Relaxed structures: Li2TaNbO6

Biaxial strain was applied to Li2TaNbO6 in the (001) plane. Positive strain is tensile. Indices refer to the conventional cell of the ordered crystal (Amm2). The atoms and the rest of the lattice relaxed, so that the only stress is the imposed one.

Li2TaNbO6 (Amm2), relaxed in r2SCAN (our DFT code):
{"group": "Amm2", "cell": {"a": 5.646, "b": 6.562, "c": 7.541}, "sites": [["Li", "4c", 0.2487, 0, 0.5015], ["Nb", "2b", 0.5, 0, 0.0793], ["O", "2a", 0, 0, 0.6845], ["O", "2b", 0.5, 0, 0.3141], ["O", "8f", 0.2495, 0.1907, 0.9995], ["Ta", "2a", 0, 0, 0.9212]]}

Li2TaNbO6 (Amm2), relaxed in AM05 (VASP):
{"group": "Amm2", "cell": {"a": 5.647, "b": 6.622, "c": 7.624}, "sites": [["Li", "4c", 0.248, 0, 0.5021], ["Nb", "2b", 0.5, 0, 0.0788], ["O", "2a", 0, 0, 0.6861], ["O", "2b", 0.5, 0, 0.3143], ["O", "8f", 0.2483, 0.1903, 0.9988], ["Ta", "2a", 0, 0, 0.9215]]}

Li2TaNbO6 (Amm2), relaxed in revTPSS (VASP):
{"group": "Amm2", "cell": {"a": 5.688, "b": 6.61, "c": 7.61}, "sites": [["Li", "4c", 0.2474, 0, 0.5023], ["Nb", "2b", 0.5, 0, 0.0788], ["O", "2a", 0, 0, 0.6854], ["O", "2b", 0.5, 0, 0.3145], ["O", "8f", 0.2479, 0.1925, 0.9987], ["Ta", "2a", 0, 0, 0.9217]]}

Li2TaNbO6 (Amm2), relaxed in vdW-DF2 (SIESTA):
{"group": "Amm2", "cell": {"a": 5.773, "b": 6.697, "c": 7.667}, "sites": [["Li", "4c", 0.2488, 0, 0.5017], ["Nb", "2b", 0.5, 0, 0.0792], ["O", "2a", 0, 0, 0.6835], ["O", "2b", 0.5, 0, 0.3159], ["O", "8f", 0.249, 0.1908, 0.9992], ["Ta", "2a", 0, 0, 0.9211]]}

Li2TaNbO6 (Amm2), -0.5% biaxial strain in the (001) plane, relaxed in r2SCAN (our DFT code):
{"group": "Amm2", "cell": {"a": 5.617, "b": 6.529, "c": 7.59}, "sites": [["Li", "4c", 0.2486, 0, 0.5016], ["Nb", "2b", 0.5, 0, 0.08], ["O", "2a", 0, 0, 0.6853], ["O", "2b", 0.5, 0, 0.3133], ["O", "8f", 0.2496, 0.1916, 0.9994], ["Ta", "2a", 0, 0, 0.9205]]}

Li2TaNbO6 (Amm2), -0.5% biaxial strain in the (001) plane, relaxed in PBEsol (our DFT code):
{"group": "Amm2", "cell": {"a": 5.595, "b": 6.532, "c": 7.587}, "sites": [["Li", "4c", 0.2489, 0, 0.5015], ["Nb", "2b", 0.5, 0, 0.0798], ["O", "2a", 0, 0, 0.6846], ["O", "2b", 0.5, 0, 0.3137], ["O", "8f", 0.2499, 0.1917, 0.9996], ["Ta", "2a", 0, 0, 0.9206]]}

Li2TaNbO6 (Amm2), -0.5% biaxial strain in the (001) plane, relaxed in AM05 (VASP):
{"group": "Amm2", "cell": {"a": 5.62, "b": 6.59, "c": 7.67}, "sites": [["Li", "4c", 0.248, 0, 0.5022], ["Nb", "2b", 0.5, 0, 0.0795], ["O", "2a", 0, 0, 0.6868], ["O", "2b", 0.5, 0, 0.3135], ["O", "8f", 0.2484, 0.1912, 0.9988], ["Ta", "2a", 0, 0, 0.9208]]}

Li2TaNbO6 (Amm2), -0.5% biaxial strain in the (001) plane, relaxed in revTPSS (VASP):
{"group": "Amm2", "cell": {"a": 5.66, "b": 6.578, "c": 7.658}, "sites": [["Li", "4c", 0.2474, 0, 0.5026], ["Nb", "2b", 0.5, 0, 0.0794], ["O", "2a", 0, 0, 0.6862], ["O", "2b", 0.5, 0, 0.3136], ["O", "8f", 0.2479, 0.1934, 0.9987], ["Ta", "2a", 0, 0, 0.921]]}

Li2TaNbO6 (Amm2), -0.5% biaxial strain in the (001) plane, relaxed in vdW-DF2 (SIESTA):
{"group": "Amm2", "cell": {"a": 5.745, "b": 6.664, "c": 7.714}, "sites": [["Li", "4c", 0.2487, 0, 0.5019], ["Nb", "2b", 0.5, 0, 0.0799], ["O", "2a", 0, 0, 0.6843], ["O", "2b", 0.5, 0, 0.3151], ["O", "8f", 0.249, 0.1918, 0.9992], ["Ta", "2a", 0, 0, 0.9204]]}

Li2TaNbO6 (Amm2), +0.5% biaxial strain in the (001) plane, relaxed in r2SCAN (our DFT code):
{"group": "Amm2", "cell": {"a": 5.674, "b": 6.594, "c": 7.493}, "sites": [["Li", "4c", 0.2487, 0, 0.5015], ["Nb", "2b", 0.5, 0, 0.0786], ["O", "2a", 0, 0, 0.6837], ["O", "2b", 0.5, 0, 0.3149], ["O", "8f", 0.2495, 0.1897, 0.9995], ["Ta", "2a", 0, 0, 0.9219]]}

Li2TaNbO6 (Amm2), +0.5% biaxial strain in the (001) plane, relaxed in PBEsol (our DFT code):
{"group": "Amm2", "cell": {"a": 5.651, "b": 6.598, "c": 7.492}, "sites": [["Li", "4c", 0.2489, 0, 0.5013], ["Nb", "2b", 0.5, 0, 0.0785], ["O", "2a", 0, 0, 0.6831], ["O", "2b", 0.5, 0, 0.3153], ["O", "8f", 0.2498, 0.1898, 0.9996], ["Ta", "2a", 0, 0, 0.922]]}

Li2TaNbO6 (Amm2), +0.5% biaxial strain in the (001) plane, relaxed in AM05 (VASP):
{"group": "Amm2", "cell": {"a": 5.676, "b": 6.656, "c": 7.575}, "sites": [["Li", "4c", 0.248, 0, 0.502], ["Nb", "2b", 0.5, 0, 0.0781], ["O", "2a", 0, 0, 0.6852], ["O", "2b", 0.5, 0, 0.3151], ["O", "8f", 0.2483, 0.1892, 0.9988], ["Ta", "2a", 0, 0, 0.9222]]}

Li2TaNbO6 (Amm2), +0.5% biaxial strain in the (001) plane, relaxed in revTPSS (VASP):
{"group": "Amm2", "cell": {"a": 5.717, "b": 6.644, "c": 7.559}, "sites": [["Li", "4c", 0.2475, 0, 0.5023], ["Nb", "2b", 0.5, 0, 0.0781], ["O", "2a", 0, 0, 0.6845], ["O", "2b", 0.5, 0, 0.3154], ["O", "8f", 0.2478, 0.1915, 0.9987], ["Ta", "2a", 0, 0, 0.9224]]}

Li2TaNbO6 (Amm2), +0.5% biaxial strain in the (001) plane, relaxed in vdW-DF2 (SIESTA):
{"group": "Amm2", "cell": {"a": 5.802, "b": 6.731, "c": 7.619}, "sites": [["Li", "4c", 0.2488, 0, 0.5016], ["Nb", "2b", 0.5, 0, 0.0785], ["O", "2a", 0, 0, 0.6827], ["O", "2b", 0.5, 0, 0.3168], ["O", "8f", 0.249, 0.1898, 0.9992], ["Ta", "2a", 0, 0, 0.9218]]}

Li2TaNbO6 (Amm2), +1% biaxial strain in the (001) plane, relaxed in r2SCAN (our DFT code):
{"group": "Amm2", "cell": {"a": 5.702, "b": 6.627, "c": 7.446}, "sites": [["Li", "4c", 0.2487, 0, 0.5014], ["Nb", "2b", 0.5, 0, 0.0779], ["O", "2a", 0, 0, 0.6829], ["O", "2b", 0.5, 0, 0.3158], ["O", "8f", 0.2495, 0.1888, 0.9995], ["Ta", "2a", 0, 0, 0.9226]]}

Li2TaNbO6 (Amm2), +1% biaxial strain in the (001) plane, relaxed in PBEsol (our DFT code):
{"group": "Amm2", "cell": {"a": 5.679, "b": 6.63, "c": 7.448}, "sites": [["Li", "4c", 0.2488, 0, 0.5011], ["Nb", "2b", 0.5, 0, 0.0778], ["O", "2a", 0, 0, 0.6824], ["O", "2b", 0.5, 0, 0.316], ["O", "8f", 0.2498, 0.1888, 0.9997], ["Ta", "2a", 0, 0, 0.9227]]}

Li2TaNbO6 (Amm2), +1% biaxial strain in the (001) plane, relaxed in AM05 (VASP):
{"group": "Amm2", "cell": {"a": 5.704, "b": 6.689, "c": 7.529}, "sites": [["Li", "4c", 0.248, 0, 0.5019], ["Nb", "2b", 0.5, 0, 0.0774], ["O", "2a", 0, 0, 0.6844], ["O", "2b", 0.5, 0, 0.3159], ["O", "8f", 0.2483, 0.1882, 0.9989], ["Ta", "2a", 0, 0, 0.9229]]}

Li2TaNbO6 (Amm2), +1% biaxial strain in the (001) plane, relaxed in revTPSS (VASP):
{"group": "Amm2", "cell": {"a": 5.746, "b": 6.678, "c": 7.511}, "sites": [["Li", "4c", 0.2475, 0, 0.5021], ["Nb", "2b", 0.5, 0, 0.0774], ["O", "2a", 0, 0, 0.6836], ["O", "2b", 0.5, 0, 0.3162], ["O", "8f", 0.2478, 0.1905, 0.9988], ["Ta", "2a", 0, 0, 0.9231]]}

Li2TaNbO6 (Amm2), +1% biaxial strain in the (001) plane, relaxed in vdW-DF2 (SIESTA):
{"group": "Amm2", "cell": {"a": 5.831, "b": 6.765, "c": 7.57}, "sites": [["Li", "4c", 0.2487, 0, 0.5014], ["Nb", "2b", 0.5, 0, 0.0779], ["O", "2a", 0, 0, 0.6818], ["O", "2b", 0.5, 0, 0.3177], ["O", "8f", 0.2489, 0.1888, 0.9993], ["Ta", "2a", 0, 0, 0.9225]]}

Li2TaNbO6 (Amm2), +1% biaxial strain in the (001) plane, other dimensions held, relaxed in r2SCAN (our DFT code):
{"group": "Amm2", "cell": {"a": 5.702, "b": 6.627, "c": 7.542}, "sites": [["Li", "4c", 0.2484, 0, 0.5016], ["Nb", "2b", 0.5, 0, 0.0778], ["O", "2a", 0, 0, 0.6856], ["O", "2b", 0.5, 0, 0.3128], ["O", "8f", 0.2494, 0.1887, 0.9995], ["Ta", "2a", 0, 0, 0.9226]]}

Li2TaNbO6 (Amm2), +1% biaxial strain in the (001) plane, other dimensions held, relaxed in PBEsol (our DFT code):
{"group": "Amm2", "cell": {"a": 5.679, "b": 6.63, "c": 7.539}, "sites": [["Li", "4c", 0.2487, 0, 0.5015], ["Nb", "2b", 0.5, 0, 0.0777], ["O", "2a", 0, 0, 0.685], ["O", "2b", 0.5, 0, 0.3132], ["O", "8f", 0.2497, 0.1888, 0.9996], ["Ta", "2a", 0, 0, 0.9227]]}

Li2TaNbO6 (Amm2), +1% biaxial strain in the (001) plane, other dimensions held, relaxed in AM05 (VASP):
{"group": "Amm2", "cell": {"a": 5.704, "b": 6.689, "c": 7.622}, "sites": [["Li", "4c", 0.2478, 0, 0.5022], ["Nb", "2b", 0.5, 0, 0.0773], ["O", "2a", 0, 0, 0.6871], ["O", "2b", 0.5, 0, 0.313], ["O", "8f", 0.2482, 0.1882, 0.9988], ["Ta", "2a", 0, 0, 0.9229]]}

Li2TaNbO6 (Amm2), +1% biaxial strain in the (001) plane, other dimensions held, relaxed in revTPSS (VASP):
{"group": "Amm2", "cell": {"a": 5.746, "b": 6.678, "c": 7.608}, "sites": [["Li", "4c", 0.2472, 0, 0.5024], ["Nb", "2b", 0.5, 0, 0.0773], ["O", "2a", 0, 0, 0.6865], ["O", "2b", 0.5, 0, 0.3132], ["O", "8f", 0.2477, 0.1905, 0.9988], ["Ta", "2a", 0, 0, 0.9231]]}

Li2TaNbO6 (Amm2), +1% biaxial strain in the (001) plane, other dimensions held, relaxed in vdW-DF2 (SIESTA):
{"group": "Amm2", "cell": {"a": 5.831, "b": 6.765, "c": 7.666}, "sites": [["Li", "4c", 0.2487, 0, 0.5016], ["Nb", "2b", 0.5, 0, 0.0779], ["O", "2a", 0, 0, 0.6845], ["O", "2b", 0.5, 0, 0.315], ["O", "8f", 0.2489, 0.1888, 0.9992], ["Ta", "2a", 0, 0, 0.9224]]}
